Relaxed structures: BaO

Biaxial strain was applied to BaO in the (110) plane. Positive strain is tensile. The atoms and the rest of the lattice relaxed, so that the only stress is the imposed one.

BaO (Fm-3m), relaxed in PBEsol (GPAW):
{"group": "Fm-3m", "cell": {"a": 5.519}, "sites": [["Ba", "4a", 0, 0, 0], ["O", "4b", 0, 0, 0.5]]}

BaO (Fm-3m), -0.5% biaxial strain in the (110) plane, relaxed in HSE06 (VASP):
{"group": "Immm", "cell": {"a": 3.89, "b": 3.932, "c": 5.501}, "sites": [["Ba", "2a", 0, 0, 0], ["O", "2c", 0, 0, 0.5]]}

BaO (Fm-3m), -0.5% biaxial strain in the (110) plane, relaxed in PBEsol (GPAW):
{"group": "Immm", "cell": {"a": 3.883, "b": 3.918, "c": 5.491}, "sites": [["Ba", "2a", 0, 0, 0], ["O", "2c", 0, 0, 0.5]]}

BaO (Fm-3m), -0.5% biaxial strain in the (110) plane, relaxed in r2SCAN (VASP):
{"group": "Immm", "cell": {"a": 3.899, "b": 3.935, "c": 5.515}, "sites": [["Ba", "2a", 0, 0, 0], ["O", "2c", 0, 0, 0.5]]}

BaO (Fm-3m), -0.5% biaxial strain in the (110) plane, relaxed in LDA (SIESTA):
{"group": "Immm", "cell": {"a": 3.841, "b": 3.877, "c": 5.433}, "sites": [["Ba", "2a", 0, 0, 0], ["O", "2c", 0, 0, 0.5]]}

BaO (Fm-3m), +0.5% biaxial strain in the (110) plane, relaxed in HSE06 (VASP):
{"group": "Immm", "cell": {"a": 3.896, "b": 3.929, "c": 5.556}, "sites": [["Ba", "2a", 0, 0, 0], ["O", "2c", 0, 0, 0.5]]}

BaO (Fm-3m), +0.5% biaxial strain in the (110) plane, relaxed in PBEsol (GPAW):
{"group": "Immm", "cell": {"a": 3.887, "b": 3.922, "c": 5.546}, "sites": [["Ba", "2a", 0, 0, 0], ["O", "2c", 0, 0, 0.5]]}

BaO (Fm-3m), +0.5% biaxial strain in the (110) plane, relaxed in r2SCAN (VASP):
{"group": "Immm", "cell": {"a": 3.903, "b": 3.939, "c": 5.57}, "sites": [["Ba", "2a", 0, 0, 0], ["O", "2c", 0, 0, 0.5]]}

BaO (Fm-3m), +0.5% biaxial strain in the (110) plane, relaxed in LDA (SIESTA):
{"group": "Immm", "cell": {"a": 3.845, "b": 3.88, "c": 5.487}, "sites": [["Ba", "2a", 0, 0, 0], ["O", "2c", 0, 0, 0.5]]}

BaO (Fm-3m), +1% biaxial strain in the (110) plane, relaxed in HSE06 (VASP):
{"group": "Immm", "cell": {"a": 3.879, "b": 3.949, "c": 5.584}, "sites": [["Ba", "2a", 0, 0, 0], ["O", "2c", 0, 0, 0.5]]}

BaO (Fm-3m), +1% biaxial strain in the (110) plane, relaxed in PBEsol (GPAW):
{"group": "Immm", "cell": {"a": 3.872, "b": 3.941, "c": 5.574}, "sites": [["Ba", "2a", 0, 0, 0], ["O", "2c", 0, 0, 0.5]]}

BaO (Fm-3m), +1% biaxial strain in the (110) plane, relaxed in r2SCAN (VASP):
{"group": "Immm", "cell": {"a": 3.887, "b": 3.958, "c": 5.598}, "sites": [["Ba", "2a", 0, 0, 0], ["O", "2c", 0, 0, 0.5]]}

BaO (Fm-3m), +1% biaxial strain in the (110) plane, relaxed in LDA (SIESTA):
{"group": "Immm", "cell": {"a": 3.83, "b": 3.899, "c": 5.515}, "sites": [["Ba", "2a", 0, 0, 0], ["O", "2c", 0, 0, 0.5]]}

BaO (Fm-3m), +1% biaxial strain in the (110) plane, other dimensions held, relaxed in HSE06 (VASP):
{"group": "Immm", "cell": {"a": 3.909, "b": 3.949, "c": 5.584}, "sites": [["Ba", "2a", 0, 0, 0], ["O", "2c", 0, 0, 0.5]]}

BaO (Fm-3m), +1% biaxial strain in the (110) plane, other dimensions held, relaxed in PBEsol (GPAW):
{"group": "Immm", "cell": {"a": 3.902, "b": 3.941, "c": 5.574}, "sites": [["Ba", "2a", 0, 0, 0], ["O", "2c", 0, 0, 0.5]]}

BaO (Fm-3m), +1% biaxial strain in the (110) plane, other dimensions held, relaxed in r2SCAN (VASP):
{"group": "Immm", "cell": {"a": 3.919, "b": 3.958, "c": 5.598}, "sites": [["Ba", "2a", 0, 0, 0], ["O", "2c", 0, 0, 0.5]]}

BaO (Fm-3m), +1% biaxial strain in the (110) plane, other dimensions held, relaxed in LDA (SIESTA):
{"group": "Immm", "cell": {"a": 3.861, "b": 3.899, "c": 5.515}, "sites": [["Ba", "2a", 0, 0, 0], ["O", "2c", 0, 0, 0.5]]}
